Relaxed structures: TiS3

In TiS3, one Ti atom in 8 was replaced by Y, La or Lu. All runs used one cell of 32 atoms, in which the atoms and the lattice relaxed.

TiS3 (P21/m), relaxed in HSE06+D3(BJ):
{"group": "P2_1/m", "cell": {"a": 4.868, "b": 3.35, "c": 8.585, "beta": 97.26}, "sites": [["S", "2e", 0.0343, 0.75, 0.8256], ["S", "2e", 0.262, 0.25, 0.5512], ["S", "2e", 0.38, 0.25, 0.1683], ["Ti", "2e", 0.2156, 0.75, 0.3445]]}

Y substituting for Ti in TiS3 (P21/m), 1 in 8, relaxed in r2SCAN+D3(BJ):
32
Lattice="-5.0183 6.8887 -0.0165 -5.0183 -6.8887 -0.0165 3.8702 0 8.8604" pbc="T T T"
S -5.365 -2.276 1.421
S -3.319 -2.272 1.381
S -8.337 0.55 1.364
S -0.347 0.554 1.438
S -5.35 0.956 1.623
S -3.333 0.957 1.6
S -5.35 4.211 1.623
S -3.333 4.209 1.6
Y -4.322 -4.305 2.946
Ti 0.688 -0.914 3.13
Ti -4.33 -0.808 3.113
Ti -4.332 2.583 3.199
S -1.752 -4.305 4.03
S -6.847 -0.86 3.984
S -1.828 -0.862 4.001
S -1.901 2.583 4.019
S -4.334 -2.454 4.884
S 0.685 0.732 4.901
S -4.337 0.862 4.906
S -4.337 4.304 4.906
Ti -1.832 -2.571 5.779
Ti -6.85 0.849 5.763
Ti -1.835 0.855 5.772
Ti -1.835 4.312 5.772
S -5.836 -0.882 7.237
S -0.796 2.583 7.223
S -2.855 -4.305 7.252
S -0.823 -4.305 7.278
S -2.846 -0.865 7.263
S 2.172 -0.857 7.28
S -0.817 -0.84 7.254
S -2.827 2.583 7.295

Y substituting for Ti in TiS3 (P21/m), 1 in 8, relaxed in rVV10:
32
Lattice="-5.0778 6.9696 -0.039 -5.0778 -6.9696 -0.039 3.9554 0 8.9584" pbc="T T T"
S -8.398 0.576 1.322
S -5.403 -2.321 1.402
S -3.321 -2.319 1.361
S -0.325 0.578 1.441
S -5.389 0.962 1.609
S -3.336 0.962 1.589
S -5.389 4.265 1.609
S -3.336 4.265 1.589
Y -4.345 -4.356 2.946
Ti -4.356 -0.818 3.099
Ti -4.356 6.045 3.099
Ti -4.357 2.614 3.188
S -6.907 -0.871 3.987
S -1.829 -0.871 4.026
S -1.899 2.614 4.046
S -1.754 -4.356 4.057
S -4.366 -2.481 4.911
S -4.37 0.872 4.931
S -4.37 4.355 4.931
S 0.711 0.739 4.95
Ti -1.84 -2.601 5.835
Ti -6.918 0.859 5.796
Ti -1.845 0.865 5.829
Ti -1.845 4.362 5.829
S -2.887 -4.356 7.319
S -5.89 -0.892 7.287
S -2.873 -0.876 7.336
S -0.812 -0.85 7.326
S -0.796 2.614 7.302
S -0.823 -4.356 7.355
S 2.204 -0.866 7.375
S -2.86 2.614 7.366

Y substituting for Ti in TiS3 (P21/m), 1 in 8, relaxed in HSE06+D3(BJ):
32
Lattice="-4.8936 6.7926 -0.0133 -4.8936 -6.7926 -0.0133 3.7689 0 8.6683" pbc="T T T"
S -3.225 -2.236 1.305
S -8.119 0.537 1.291
S -5.266 -2.239 1.364
S -0.372 0.541 1.377
S -3.239 0.947 1.52
S -3.239 4.148 1.52
S -5.251 0.945 1.557
S -5.251 4.149 1.557
Y -4.216 -4.245 2.845
Ti 0.667 -0.903 3.032
Ti -4.227 -0.795 3.019
Ti -4.229 2.547 3.107
S -1.707 -4.245 3.948
S -1.784 -0.851 3.91
S -6.678 -0.847 3.897
S -1.858 2.547 3.931
S -4.227 -2.427 4.792
S 0.667 0.729 4.805
S -4.231 0.846 4.813
S -4.231 4.248 4.813
Ti -1.788 -2.534 5.688
Ti -6.682 0.836 5.674
Ti -1.787 0.843 5.676
Ti -1.787 4.251 5.676
S -5.666 -0.872 7.12
S -2.794 -0.849 7.148
S -0.773 -0.826 7.133
S -0.752 2.547 7.105
S -2.799 -4.245 7.151
S -0.774 -4.245 7.155
S 2.1 -0.849 7.161
S -2.776 2.547 7.18

La substituting for Ti in TiS3 (P21/m), 1 in 8, spin-polarized, relaxed in r2SCAN+D3(BJ):
32
Lattice="-5.0118 7.0052 -0.0197 -5.0118 -7.0052 -0.0197 3.87 0 8.933" pbc="T T T"
S -8.325 0.32 1.337
S -5.355 -2.083 1.403
S -3.313 -2.071 1.356
S -0.343 0.332 1.423
S -5.337 1.046 1.673
S -3.327 1.052 1.654
S -5.337 4.208 1.673
S -3.327 4.202 1.654
La -4.305 -4.378 2.779
Ti -4.322 -0.77 3.185
Ti -4.322 6.024 3.185
Ti -4.324 2.627 3.3
S -6.834 -0.873 4.035
S -1.72 -4.378 4.106
S -1.823 -0.878 4.054
S -1.912 2.627 4.078
S -4.323 -2.477 4.895
S 0.689 0.726 4.915
S -4.329 0.881 4.978
S -4.329 4.373 4.978
Ti -1.83 -2.606 5.827
Ti -6.842 0.855 5.807
Ti -1.825 0.867 5.812
Ti -1.825 4.386 5.812
S -2.877 -4.378 7.258
S -5.821 -0.913 7.258
S -2.838 -0.883 7.298
S 2.174 -0.868 7.317
S -0.809 -0.838 7.278
S -2.822 2.627 7.326
S -0.792 2.627 7.259
S -0.847 -4.378 7.367

La substituting for Ti in TiS3 (P21/m), 1 in 8, spin-polarized, relaxed in rVV10:
32
Lattice="-5.0784 7.0978 -0.0408 -5.0784 -7.0978 -0.0408 3.9587 0 9.0155" pbc="T T T"
S -3.325 -2.122 1.332
S -8.403 0.348 1.291
S -5.402 -2.134 1.38
S -0.323 0.36 1.421
S -3.338 1.054 1.643
S -3.338 4.269 1.643
S -5.384 1.049 1.655
S -5.384 4.274 1.655
La -4.335 -4.436 2.789
Ti -4.356 -0.779 3.169
Ti -4.356 6.102 3.169
Ti -4.358 2.662 3.288
S -6.906 -0.885 4.037
S -1.724 -4.436 4.133
S -1.828 -0.889 4.077
S -1.913 2.662 4.103
S -4.362 -2.497 4.913
S 0.716 0.722 4.954
S -4.369 0.896 4.99
S -4.369 4.427 4.99
Ti -6.917 0.866 5.83
Ti -1.839 -2.64 5.871
Ti -1.839 0.879 5.856
Ti -1.839 4.444 5.856
S -2.912 -4.436 7.31
S -5.883 -0.928 7.294
S -0.805 -0.846 7.335
S -0.795 2.662 7.326
S -0.851 -4.436 7.439
S -2.865 -0.898 7.363
S 2.213 -0.876 7.403
S -2.858 2.662 7.387

La substituting for Ti in TiS3 (P21/m), 1 in 8, spin-polarized, relaxed in HSE06+D3(BJ):
32
Lattice="-4.8996 6.9067 -0.0171 -4.8996 -6.9067 -0.0171 3.7794 0 8.7332" pbc="T T T"
S -5.267 -2.043 1.349
S -3.231 -2.028 1.283
S -8.131 0.301 1.266
S -0.367 0.316 1.366
S -5.246 1.04 1.605
S -3.246 1.048 1.573
S -5.246 4.14 1.605
S -3.246 4.132 1.573
La -4.207 -4.317 2.665
Ti -4.228 -0.757 3.097
Ti -4.228 5.937 3.097
Ti -4.23 2.59 3.211
S -6.682 -0.859 3.943
S -1.684 -4.317 4.02
S -1.782 -0.868 3.96
S -1.866 2.59 3.981
S -4.225 -2.454 4.794
S 0.674 0.727 4.811
S -4.232 0.868 4.881
S -4.232 4.312 4.881
Ti -1.79 -2.568 5.728
Ti -6.689 0.842 5.711
Ti -1.78 0.857 5.706
Ti -1.78 4.323 5.706
S -2.827 -4.317 7.147
S -5.667 -0.904 7.129
S -0.768 -0.823 7.146
S -0.756 2.59 7.137
S -0.804 -4.317 7.245
S -2.788 -0.865 7.17
S 2.112 -0.862 7.187
S -2.778 2.59 7.197

Lu substituting for Ti in TiS3 (P21/m), 1 in 8, relaxed in r2SCAN+D3(BJ):
32
Lattice="-5.0111 6.8468 -0.0159 -5.0111 -6.8468 -0.0159 3.8638 0 8.8367" pbc="T T T"
S -5.359 -2.346 1.438
S -3.312 -2.343 1.399
S -8.323 0.631 1.384
S -0.348 0.634 1.454
S -5.346 0.925 1.605
S -3.324 0.925 1.58
S -5.346 4.21 1.605
S -3.324 4.21 1.58
Lu -4.317 -4.279 2.989
Ti 0.686 -0.89 3.099
Ti -4.325 -0.822 3.083
Ti -4.326 2.568 3.157
S -1.764 -4.279 4.001
S -6.838 -0.856 3.964
S -1.827 -0.856 3.98
S -1.885 2.568 3.995
S -4.329 -2.46 4.876
S 0.683 0.748 4.892
S -4.331 0.854 4.883
S -4.331 4.281 4.883
Ti -6.842 0.846 5.749
Ti -1.831 -2.558 5.765
Ti -1.834 0.85 5.76
Ti -1.834 4.285 5.76
S -2.85 -4.279 7.246
S -5.824 -0.87 7.226
S -0.813 -0.841 7.241
S -0.799 2.568 7.219
S -0.817 -4.279 7.256
S -2.842 -0.858 7.257
S 2.169 -0.853 7.272
S -2.831 2.568 7.279

Lu substituting for Ti in TiS3 (P21/m), 1 in 8, relaxed in rVV10:
32
Lattice="-5.0742 6.9346 -0.0383 -5.0742 -6.9346 -0.0383 3.9516 0 8.9359" pbc="T T T"
S -8.391 0.642 1.342
S -5.4 -2.377 1.419
S -3.317 -2.376 1.38
S -0.326 0.644 1.457
S -5.387 0.937 1.59
S -3.332 0.936 1.568
S -5.387 4.264 1.59
S -3.332 4.265 1.568
Lu -4.343 -4.334 2.985
Ti -4.353 -0.831 3.079
Ti -4.353 6.031 3.079
Ti -4.353 2.6 3.155
S -1.767 -4.334 4.031
S -6.903 -0.867 3.97
S -1.829 -0.866 4.008
S -1.886 2.6 4.024
S -4.365 -2.49 4.902
S 0.709 0.756 4.94
S -4.368 0.866 4.909
S -4.368 4.335 4.909
Ti -1.84 -2.591 5.82
Ti -6.914 0.857 5.782
Ti -1.845 0.861 5.816
Ti -1.845 4.339 5.816
S -2.882 -4.334 7.313
S -0.818 -4.334 7.333
S -5.885 -0.882 7.276
S -2.873 -0.87 7.326
S -0.811 -0.851 7.315
S -0.799 2.6 7.295
S 2.201 -0.863 7.365
S -2.863 2.6 7.35

Lu substituting for Ti in TiS3 (P21/m), 1 in 8, relaxed in HSE06+D3(BJ):
32
Lattice="-4.8886 6.7618 -0.0177 -4.8886 -6.7618 -0.0177 3.7731 0 8.6461" pbc="T T T"
S -3.21 -2.305 1.317
S -8.098 0.615 1.299
S -5.26 -2.306 1.373
S -0.371 0.616 1.391
S -3.224 0.917 1.516
S -3.224 4.154 1.516
S -5.248 0.917 1.555
S -5.248 4.154 1.555
Lu -4.21 -4.226 2.857
Ti -4.218 -0.8 2.961
Ti -4.221 2.536 3.042
Ti -4.218 5.871 2.961
S -1.712 -4.226 3.916
S -6.667 -0.844 3.867
S -1.778 -0.846 3.885
S -1.844 2.536 3.905
S -4.219 -2.428 4.777
S 0.67 0.738 4.795
S -4.222 0.837 4.787
S -4.222 4.234 4.787
Ti -1.785 -2.524 5.673
Ti -6.674 0.834 5.655
Ti -1.782 0.839 5.665
Ti -1.782 4.232 5.665
S -2.789 -4.226 7.142
S -0.764 -4.226 7.123
S -5.657 -0.861 7.103
S -2.79 -0.845 7.135
S -0.768 -0.83 7.12
S -0.746 2.536 7.091
S 2.099 -0.845 7.152
S -2.77 2.536 7.167
